Relaxed structures: CdIn2

Films of CdIn2 with (001) faces were cut to different thicknesses. Each has the bulk's composition, and bare surfaces. Indices refer to the conventional cell of the ordered crystal (C2/m). On the cubic axes of the simpler crystal in which Cd and In aren't told apart, (001) is of the type {111}. The in-plane lattice was held at the bulk's, and all atoms relaxed.

The (001) surface of CdIn2 (C2/m), 7.6 Å film, relaxed in PBEsol (VASP):
3
Lattice="3.2973 0.0007 0 -1.5773 2.8955 0 0 0 17.9723" pbc="T T F"
In 0.071 1.917 6.414
Cd 3.242 0.034 8.986
In 1.538 1.046 11.558

The (001) surface of CdIn2 (C2/m), 15.2 Å film, relaxed in PBEsol (VASP):
6
Lattice="3.2973 0.0007 0 -1.5773 2.8955 0 0 0 25.5723" pbc="T T F"
In -0.033 1.979 6.539
Cd 3.206 0.055 9.042
In 1.585 1.018 11.503
In -0.087 2.01 14.069
Cd 3.167 0.078 16.53
In 1.532 1.049 19.033

The (001) surface of CdIn2 (C2/m), 22.8 Å film, relaxed in PBEsol (VASP):
9
Lattice="3.2973 0.0007 0 -1.5773 2.8955 0 0 0 33.1723" pbc="T T F"
In 0.074 1.915 6.428
Cd 3.294 0.003 8.958
In 1.634 0.988 11.455
In -0.078 2.005 14.092
Cd 3.131 0.099 16.586
In 1.466 1.088 19.08
In -0.247 2.105 21.717
Cd 2.969 0.196 24.215
In 1.314 1.179 26.745
